Relaxed structures: Nb15ReRh16

A second Re atom was put on Nb sites at different distances from the first, in Re-doped NbRh. All runs used one cell of 32 atoms, in which the atoms and the lattice relaxed.

Nb15ReRh16 (I4/mmm), relaxed in r2SCAN:
{"group": "I4/mmm", "cell": {"a": 8.05, "c": 15.375}, "sites": [["Nb", "2b", 0, 0, 0.5], ["Nb", "4c", 0, 0.5, 0], ["Nb", "4d", 0, 0.5, 0.25], ["Nb", "4e", 0, 0, 0.2554], ["Nb", "8f", 0.25, 0.25, 0.25], ["Nb", "8h", 0.2327, 0.2327, 0], ["Re", "2a", 0, 0, 0], ["Rh", "16n", 0, 0.2467, 0.1264], ["Rh", "16n", 0, 0.2495, 0.3812]]}

Nb15ReRh16 (I4/mmm), relaxed in PBEsol:
{"group": "I4/mmm", "cell": {"a": 7.986, "c": 15.317}, "sites": [["Nb", "2b", 0, 0, 0.5], ["Nb", "4c", 0, 0.5, 0], ["Nb", "4d", 0, 0.5, 0.25], ["Nb", "4e", 0, 0, 0.2548], ["Nb", "8f", 0.25, 0.25, 0.25], ["Nb", "8h", 0.2351, 0.2351, 0], ["Re", "2a", 0, 0, 0], ["Rh", "16n", 0, 0.2468, 0.1261], ["Rh", "16n", 0, 0.2498, 0.3796]]}

Nb7ReRh8 (Fmmm), close pair, relaxed in r2SCAN:
{"group": "Fmmm", "cell": {"a": 11.304, "b": 11.332, "c": 15.448}, "sites": [["Nb", "8g", 0.1373, 0, 0.5], ["Nb", "16l", 0.1244, 0.25, 0.25], ["Nb", "16n", 0.1246, 0, 0.2547], ["Nb", "16o", 0.126, 0.2365, 0], ["Re", "8g", 0.1144, 0, 0], ["Rh", "16m", 0, 0.121, 0.1255], ["Rh", "16m", 0, 0.1254, 0.3834], ["Rh", "32p", 0.2485, 0.1235, 0.1232]]}

Nb7ReRh8 (Fmmm), close pair, relaxed in PBEsol:
{"group": "Fmmm", "cell": {"a": 11.217, "b": 11.242, "c": 15.386}, "sites": [["Nb", "8g", 0.1351, 0, 0.5], ["Nb", "16l", 0.1246, 0.25, 0.25], ["Nb", "16n", 0.1247, 0, 0.2543], ["Nb", "16o", 0.1257, 0.2387, 0], ["Re", "8g", 0.1163, 0, 0], ["Rh", "16m", 0, 0.1213, 0.1249], ["Rh", "16m", 0, 0.1256, 0.3809], ["Rh", "32p", 0.2484, 0.1236, 0.1235]]}

Nb7ReRh8 (I4/mmm), middle pair, relaxed in r2SCAN:
{"group": "I4/mmm", "cell": {"a": 8.002, "c": 15.454}, "sites": [["Nb", "4e", 0, 0, 0.1199], ["Nb", "8g", 0, 0.5, 0.1247], ["Nb", "16m", 0.2365, 0.2365, 0.3739], ["Re", "4e", 0, 0, 0.3713], ["Rh", "8i", 0, 0.2495, 0], ["Rh", "8j", 0, 0.2432, 0.5], ["Rh", "16n", 0, 0.247, 0.2458]]}

Nb7ReRh8 (started in I4/mmm), middle pair, relaxed in PBEsol:
{"group": "I4mm", "cell": {"a": 7.944, "c": 15.381}, "sites": [["Nb", "2a", 0, 0, 0.2543], ["Nb", "2a", 0, 0, 0.4956], ["Nb", "4b", 0, 0.5, 0.2505], ["Nb", "4b", 0, 0.5, 0.4994], ["Nb", "8c", 0.2384, 0.2384, 0.7492], ["Nb", "8c", 0.2384, 0.2384, 0.0008], ["Re", "2a", 0, 0, 0.0036], ["Re", "2a", 0, 0, 0.7463], ["Rh", "8d", 0, 0.2433, 0.875], ["Rh", "8d", 0, 0.2474, 0.6219], ["Rh", "8d", 0, 0.2475, 0.1281], ["Rh", "8d", 0, 0.2498, 0.375]]}

Nb7ReRh8 (C2/m), far pair, relaxed in r2SCAN:
{"group": "C2/m", "cell": {"a": 9.554, "b": 11.318, "c": 4.799, "beta": 107.59}, "sites": [["Nb", "2b", 0, 0.5, 0], ["Nb", "4f", 0.25, 0.25, 0.5], ["Nb", "4g", 0, 0.2366, 0], ["Nb", "4i", 0.2404, 0, 0.4638], ["Re", "2a", 0, 0, 0], ["Rh", "4h", 0, 0.1218, 0.5], ["Rh", "4h", 0, 0.3752, 0.5], ["Rh", "8j", 0.2474, 0.3767, 0.0121]]}

Nb7ReRh8 (C2/m), far pair, relaxed in PBEsol:
{"group": "C2/m", "cell": {"a": 9.508, "b": 11.235, "c": 4.769, "beta": 107.73}, "sites": [["Nb", "2b", 0, 0.5, 0], ["Nb", "4f", 0.25, 0.25, 0.5], ["Nb", "4g", 0, 0.2386, 0], ["Nb", "4i", 0.2422, 0, 0.4686], ["Re", "2a", 0, 0, 0], ["Rh", "4h", 0, 0.1219, 0.5], ["Rh", "4h", 0, 0.375, 0.5], ["Rh", "8j", 0.2486, 0.3765, 0.01]]}
